Relaxed structures: YCu4Zn2

Biaxial strain was applied to YCu4Zn2 in the (001) plane. Positive strain is tensile. Indices refer to the conventional cell of the ordered crystal (I4/mmm). The atoms and the rest of the lattice relaxed, so that the only stress is the imposed one.

YCu4Zn2 (I4/mmm), relaxed in HSE06 (our DFT code):
{"group": "I4/mmm", "cell": {"a": 6.474, "c": 5.017}, "sites": [["Cu", "8h", 0.1898, 0.1898, 0.5], ["Y", "2a", 0, 0, 0], ["Zn", "4d", 0, 0.5, 0.25]]}

YCu4Zn2 (I4/mmm), relaxed in LDA (SIESTA):
{"group": "I4/mmm", "cell": {"a": 6.238, "c": 4.843}, "sites": [["Cu", "8h", 0.1903, 0.1903, 0.5], ["Y", "2a", 0, 0, 0], ["Zn", "4d", 0, 0.5, 0.25]]}

YCu4Zn2 (I4/mmm), +0.75% biaxial strain in the (001) plane, relaxed in r2SCAN (our DFT code):
{"group": "I4/mmm", "cell": {"a": 6.44, "c": 4.924}, "sites": [["Cu", "8h", 0.1896, 0.1896, 0.5], ["Y", "2a", 0, 0, 0], ["Zn", "4d", 0, 0.5, 0.25]]}

YCu4Zn2 (I4/mmm), +0.75% biaxial strain in the (001) plane, relaxed in PBEsol (our DFT code):
{"group": "I4/mmm", "cell": {"a": 6.405, "c": 4.884}, "sites": [["Cu", "8h", 0.1901, 0.1901, 0.5], ["Y", "2a", 0, 0, 0], ["Zn", "4d", 0, 0.5, 0.25]]}

YCu4Zn2 (I4/mmm), +0.75% biaxial strain in the (001) plane, relaxed in r2SCAN+SOC (our DFT code):
{"group": "I4/mmm", "cell": {"a": 6.44, "c": 4.923}, "sites": [["Cu", "8h", 0.1896, 0.1896, 0.5], ["Y", "2a", 0, 0, 0], ["Zn", "4d", 0, 0.5, 0.25]]}

YCu4Zn2 (I4/mmm), +0.75% biaxial strain in the (001) plane, relaxed in HSE06 (our DFT code):
{"group": "I4/mmm", "cell": {"a": 6.523, "c": 4.997}, "sites": [["Cu", "8h", 0.1895, 0.1895, 0.5], ["Y", "2a", 0, 0, 0], ["Zn", "4d", 0, 0.5, 0.25]]}

YCu4Zn2 (I4/mmm), +1.5% biaxial strain in the (001) plane, relaxed in r2SCAN (our DFT code):
{"group": "I4/mmm", "cell": {"a": 6.488, "c": 4.903}, "sites": [["Cu", "8h", 0.1894, 0.1894, 0.5], ["Y", "2a", 0, 0, 0], ["Zn", "4d", 0, 0.5, 0.25]]}

YCu4Zn2 (I4/mmm), +1.5% biaxial strain in the (001) plane, relaxed in PBEsol (our DFT code):
{"group": "I4/mmm", "cell": {"a": 6.453, "c": 4.864}, "sites": [["Cu", "8h", 0.1899, 0.1899, 0.5], ["Y", "2a", 0, 0, 0], ["Zn", "4d", 0, 0.5, 0.25]]}

YCu4Zn2 (I4/mmm), +1.5% biaxial strain in the (001) plane, relaxed in r2SCAN+SOC (our DFT code):
{"group": "I4/mmm", "cell": {"a": 6.488, "c": 4.903}, "sites": [["Cu", "8h", 0.1893, 0.1893, 0.5], ["Y", "2a", 0, 0, 0], ["Zn", "4d", 0, 0.5, 0.25]]}

YCu4Zn2 (I4/mmm), +1.5% biaxial strain in the (001) plane, relaxed in HSE06 (our DFT code):
{"group": "I4/mmm", "cell": {"a": 6.571, "c": 4.978}, "sites": [["Cu", "8h", 0.1892, 0.1892, 0.5], ["Y", "2a", 0, 0, 0], ["Zn", "4d", 0, 0.5, 0.25]]}

YCu4Zn2 (I4/mmm), +2.25% biaxial strain in the (001) plane, relaxed in r2SCAN (our DFT code):
{"group": "I4/mmm", "cell": {"a": 6.536, "c": 4.884}, "sites": [["Cu", "8h", 0.1891, 0.1891, 0.5], ["Y", "2a", 0, 0, 0], ["Zn", "4d", 0, 0.5, 0.25]]}

YCu4Zn2 (I4/mmm), +2.25% biaxial strain in the (001) plane, relaxed in PBEsol (our DFT code):
{"group": "I4/mmm", "cell": {"a": 6.5, "c": 4.845}, "sites": [["Cu", "8h", 0.1896, 0.1896, 0.5], ["Y", "2a", 0, 0, 0], ["Zn", "4d", 0, 0.5, 0.25]]}

YCu4Zn2 (I4/mmm), +2.25% biaxial strain in the (001) plane, relaxed in r2SCAN+SOC (our DFT code):
{"group": "I4/mmm", "cell": {"a": 6.536, "c": 4.883}, "sites": [["Cu", "8h", 0.1891, 0.1891, 0.5], ["Y", "2a", 0, 0, 0], ["Zn", "4d", 0, 0.5, 0.25]]}

YCu4Zn2 (I4/mmm), +2.25% biaxial strain in the (001) plane, relaxed in HSE06 (our DFT code):
{"group": "I4/mmm", "cell": {"a": 6.62, "c": 4.959}, "sites": [["Cu", "8h", 0.1888, 0.1888, 0.5], ["Y", "2a", 0, 0, 0], ["Zn", "4d", 0, 0.5, 0.25]]}

YCu4Zn2 (I4/mmm), +2.25% biaxial strain in the (001) plane, relaxed in LDA (SIESTA):
{"group": "I4/mmm", "cell": {"a": 6.378, "c": 4.787}, "sites": [["Cu", "8h", 0.1894, 0.1894, 0.5], ["Y", "2a", 0, 0, 0], ["Zn", "4d", 0, 0.5, 0.25]]}

YCu4Zn2 (I4/mmm), +2.25% biaxial strain in the (001) plane, other dimensions held, relaxed in r2SCAN (our DFT code):
{"group": "I4/mmm", "cell": {"a": 6.536, "c": 4.946}, "sites": [["Cu", "8h", 0.1889, 0.1889, 0.5], ["Y", "2a", 0, 0, 0], ["Zn", "4d", 0, 0.5, 0.25]]}

YCu4Zn2 (I4/mmm), +2.25% biaxial strain in the (001) plane, other dimensions held, relaxed in PBEsol (our DFT code):
{"group": "I4/mmm", "cell": {"a": 6.5, "c": 4.906}, "sites": [["Cu", "8h", 0.1895, 0.1895, 0.5], ["Y", "2a", 0, 0, 0], ["Zn", "4d", 0, 0.5, 0.25]]}

YCu4Zn2 (I4/mmm), +2.25% biaxial strain in the (001) plane, other dimensions held, relaxed in r2SCAN+SOC (our DFT code):
{"group": "I4/mmm", "cell": {"a": 6.536, "c": 4.945}, "sites": [["Cu", "8h", 0.1889, 0.1889, 0.5], ["Y", "2a", 0, 0, 0], ["Zn", "4d", 0, 0.5, 0.25]]}

YCu4Zn2 (I4/mmm), +2.25% biaxial strain in the (001) plane, other dimensions held, relaxed in HSE06 (our DFT code):
{"group": "I4/mmm", "cell": {"a": 6.62, "c": 5.017}, "sites": [["Cu", "8h", 0.1888, 0.1888, 0.5], ["Y", "2a", 0, 0, 0], ["Zn", "4d", 0, 0.5, 0.25]]}
